Crystal record: LiVO3 (C2/c)

The starting structure is Materials Project mp-19373.

Method
VASP relaxed the atoms and the lattice in PBE+U, with PBE PAW potentials (Li_sv, O, V_pv), a 520 eV cutoff, Gaussian smearing of 0.05 eV, U = 3.25 eV on V d and 4×4×4 k-points along the computed cell's own vectors. r2SCAN was run once at that geometry, with no U, from the same starting spins. The spins are collinear and spin–orbit coupling is left out, so no moment has an orbital part. An atom's moment is the part within a sphere round it, so the atoms' moments needn't add up to the cell's.

Computing times, on virtual CPUs of a shared Intel Xeon server
Method | k-points | Work | Runs | Total CPU time
PBE+U (VASP) | 4×4×4 | 1 cell of 20 atoms, relaxed | 4 | 66 min
r2SCAN (VASP) | 4×4×4 | 1 cell of 20 atoms, fixed geometry | 1 | 42 min
A total includes any relaxation, mostly from another method's geometry, and further runs for band edges, spin states, other properties or references, whose cells and meshes can differ.

A machine-learned potential finds that the relaxed structure, once disturbed, distorts and gains about 12 meV per atom or more. The PBE+U formation energy is against the pure elements, each relaxed by the same method but with no U on V. It includes the fitted corrections of Wang et al. (2021) that the Materials Project uses: −0.687 eV for each O and −1.700 eV for each V. In a test on known compounds, such values lay typically 0.05 eV per atom from measured enthalpies, and over 0.18 in one case of ten. It doesn't show whether the crystal is stable against other compounds.

Structure
The crystal is monoclinic, C2/c (No. 15), with a = 10.388 Å, b = 8.554 Å, c = 5.959 Å, β = 111.1°. These and the sites are of the conventional cell, and the computed one has 20 atoms.

Element | Site | Position | Spin moment in PBE+U (μB) | Spin moment in r2SCAN (μB)
Li | 4e | 0, 0.0817, 3/4 | 0.00 | 0.00
Li | 4e | 0, 0.2728, 1/4 | 0.00 | 0.00
O | 8f | 0.3527, 0.0318, 0.5822 | 0.00 | 0.00
O | 8f | 0.1127, 0.1097, 0.1667 | 0.00 | 0.00
O | 8f | 0.3552, 0.2706, 0.2801 | 0.00 | 0.00
V | 8f | 0.2867, 0.0938, 0.2682 | 0.00 | 0.00

Results
Property | Method and value
Net spin moment of the 20-atom cell | PBE+U gives 0.00 μB, r2SCAN gives 0.00 μB
Formation energy | PBE+U gives −2.415 eV/atom
Volume | PBE+U gives 12.35 Å³ per atom

In PBE+U the state given has no atom with a moment of 0.1 μB or more, and a gap at the computed k-points. Its spins started with sizes of 3 μB on V. The crystal was first relaxed from a start with parallel spins, and two other patterns of signs were then tried at that geometry. Both ended with much the same moments as the first. An order that wasn't tried may lie lower. The relaxation kept the symmetry of the atoms and their starting spins. Any distortions of under 0.02 Å were then averaged out.